Relaxed structures: HfZr2TiN4

In HfZr2TiN4, every Ti atom was replaced by V, Cr or Mo. Each began in the structure of HfZr2TiN4, and the atoms and the lattice relaxed within its symmetry.

HfZr2TiN4 (C2), relaxed in PBEsol:
{"group": "C2", "cell": {"a": 6.321, "b": 12.626, "c": 5.472, "beta": 125.24}, "sites": [["Hf", "2a", 0, 0.2503, 0], ["Hf", "2b", 0, 0.1222, 0.5], ["N", "4c", 0.244, 0.2488, 0.4941], ["N", "4c", 0.2445, 0.1211, 0.9952], ["N", "4c", 0.2464, 0.379, 0.9998], ["N", "4c", 0.2473, 0.0012, 0.5001], ["Ti", "2a", 0, 0.4993, 0], ["Ti", "2a", 0, 0.9996, 0], ["Zr", "2a", 0, 0.7505, 0], ["Zr", "2b", 0, 0.3783, 0.5], ["Zr", "2b", 0, 0.6225, 0.5], ["Zr", "2b", 0, 0.8771, 0.5]]}

HfZr2VN4 (C2), spin-polarized, relaxed in r2SCAN (doubtful):
{"group": "C2", "cell": {"a": 6.416, "b": 12.646, "c": 5.527, "beta": 125.42}, "sites": [["Hf", "2a", 0, 0.2502, 0], ["Hf", "2b", 0, 0.121, 0.5], ["N", "4c", 0.2435, 0.2487, 0.4934], ["N", "4c", 0.2438, 0.1236, 0.9947], ["N", "4c", 0.2462, 0.3765, 0.0001], ["N", "4c", 0.247, 0.0016, 0.5001], ["V", "2a", 0, 0.5, 0], ["V", "2a", 0, 0.9985, 0], ["Zr", "2a", 0, 0.7505, 0], ["Zr", "2b", 0, 0.3793, 0.5], ["Zr", "2b", 0, 0.6215, 0.5], ["Zr", "2b", 0, 0.8781, 0.5]]}

HfZr2CrN4 (C2), spin-polarized, relaxed in r2SCAN:
{"group": "C2", "cell": {"a": 6.347, "b": 12.626, "c": 5.525, "beta": 124.95}, "sites": [["Cr", "2a", 0, 0.5001, 0], ["Cr", "2a", 0, 0.9999, 0], ["Hf", "2a", 0, 0.2504, 0], ["Hf", "2b", 0, 0.1223, 0.5], ["N", "4c", 0.2413, 0.2484, 0.4908], ["N", "4c", 0.2429, 0.1186, 0.9942], ["N", "4c", 0.2454, 0.3818, 0], ["N", "4c", 0.2479, 0.0013, 0.5006], ["Zr", "2a", 0, 0.7505, 0], ["Zr", "2b", 0, 0.3771, 0.5], ["Zr", "2b", 0, 0.6241, 0.5], ["Zr", "2b", 0, 0.8755, 0.5]]}

HfZr2MoN4 (C2), unstable to distortion according to a learned potential, relaxed in r2SCAN:
{"group": "C2", "cell": {"a": 6.43, "b": 12.729, "c": 5.524, "beta": 125.35}, "sites": [["Hf", "2a", 0, 0.2497, 0], ["Hf", "2b", 0, 0.1207, 0.5], ["Mo", "2a", 0, 0.5116, 0], ["Mo", "2a", 0, 0.9782, 0], ["N", "4c", 0.235, 0.3722, 0.0004], ["N", "4c", 0.2366, 0.1279, 0.9948], ["N", "4c", 0.2412, 0.0035, 0.4929], ["N", "4c", 0.2481, 0.249, 0.5018], ["Zr", "2a", 0, 0.7518, 0], ["Zr", "2b", 0, 0.3826, 0.5], ["Zr", "2b", 0, 0.6192, 0.5], ["Zr", "2b", 0, 0.881, 0.5]]}

HfZr2CrN4 (C2), held on the lattice of HfZr2TiN4, spin-polarized, relaxed in PBEsol:
{"group": "C2", "cell": {"a": 6.321, "b": 12.626, "c": 5.472, "beta": 125.24}, "sites": [["Cr", "2a", 0, 0.4992, 0], ["Cr", "2a", 0, 0.9995, 0], ["Hf", "2a", 0, 0.7502, 0], ["Hf", "2b", 0, 0.6213, 0.5], ["N", "4c", 0.2439, 0.7489, 0.4937], ["N", "4c", 0.2442, 0.6188, 0.9956], ["N", "4c", 0.2462, 0.8815, 0], ["N", "4c", 0.2477, 0.5012, 0.5], ["Zr", "2a", 0, 0.2505, 0], ["Zr", "2b", 0, 0.122, 0.5], ["Zr", "2b", 0, 0.3777, 0.5], ["Zr", "2b", 0, 0.8789, 0.5]]}

HfZr2CrN4 (C2), held on the lattice of HfZr2TiN4, spin-polarized, relaxed in r2SCAN:
{"group": "C2", "cell": {"a": 6.368, "b": 12.714, "c": 5.508, "beta": 125.26}, "sites": [["Cr", "2a", 0, 0.5, 0], ["Cr", "2a", 0, 0, 0], ["Hf", "2a", 0, 0.7504, 0], ["Hf", "2b", 0, 0.6221, 0.5], ["N", "4c", 0.2414, 0.7484, 0.4911], ["N", "4c", 0.243, 0.6187, 0.9945], ["N", "4c", 0.2453, 0.8817, 0], ["N", "4c", 0.2477, 0.5013, 0.5003], ["Zr", "2a", 0, 0.2506, 0], ["Zr", "2b", 0, 0.1241, 0.5], ["Zr", "2b", 0, 0.3756, 0.5], ["Zr", "2b", 0, 0.8771, 0.5]]}
